Crystal record: Cs3RbH4Se4 (P1)

Cs3RbH4Se4 was modelled from CsHSe (P-1) by replacing 25% of the Cs by Rb in an ordered pattern.

The geometry is from PBEsol (our DFT code, 420 eV cutoff). Values from the hybrid HSE06 (VASP) and the machine-learned potential MACE-MPA-0 follow a separate relaxation.

Computing times, on virtual CPUs of a shared AMD EPYC server
Method | k-points | One run
PBEsol (our DFT code) | 4×4×4 | 1.7 min on 1 CPU
r2SCAN (our DFT code) | 4×4×4 | 66 s on 1 CPU
DD-RSH-CAM (VASP) | 2×2×2 | not given
HSE06 (VASP) | 2×2×2 | not given
MACE-MPA-0 | n/a | under 1 s on 1 CPU
One run is the wall time to compute the 12-atom cell from scratch, at fixed geometry with those k-points, plus any analysis of its bands, orbitals and charges, which differs between methods. One run of DD-RSH-CAM (VASP) leaves out the run for its permittivity. Semilocal runs correct the energies, forces and stresses of HSE06 (VASP) for a coarse k-mesh, and a single run's time leaves them out.

The relaxed crystal lies within 0.1 Å of the higher symmetry Cm. In a test of crystals so near a higher symmetry, about one in twenty had stopped over 1 meV per atom short of its minimum. The HSE06 k-mesh is coarse, which can put its gap about 0.05 eV off.

The crystal is triclinic (P1). Its primitive cell in fractional coordinates:
a, b, c = 7.307, 7.31, 7.805 Å; α, β, γ = 74.72°, 106°, 82.34°
H 0.9361 0.8083 0.5984
H 0.4341 0.3068 0.598
H 0.5695 0.6874 0.413
H 0.0503 0.2051 0.3827
Se 0.6345 0.6177 0.2727
Se 0.1197 0.1322 0.2463
Se 0.8757 0.8713 0.7441
Se 0.3775 0.3727 0.7441
Rb 0.8844 0.3643 0.7556
Cs 0.3828 0.8655 0.7582
Cs 0.6157 0.1324 0.2433
Cs 0.1197 0.6363 0.2435

Property | PBEsol | HSE06 | MACE-MPA-0
Band gap (eV) | 2.57 | 3.66 | n/a
Formation energy (eV/atom) | −0.708 | −0.793 | −0.753
Volume per atom (Å³) | 31.42 | 33.93 | 32.20
Bulk modulus (GPa) | n/a | n/a | 12
Harmonic-mean electron mass (m_e) | 0.338 | 0.362 | n/a
Harmonic-mean hole mass (m_e) | 0.85 | 1.03 | n/a

In PBEsol the gap is direct in this ordered cell; the valence edge is mainly Se p; the conduction edge is mainly Cs s and Se s. The hybrid DD-RSH-CAM in the program VASP disagrees on the band gap, giving 5.27 eV.

At 0 K, PBEsol finds almost no stiffness against one strain.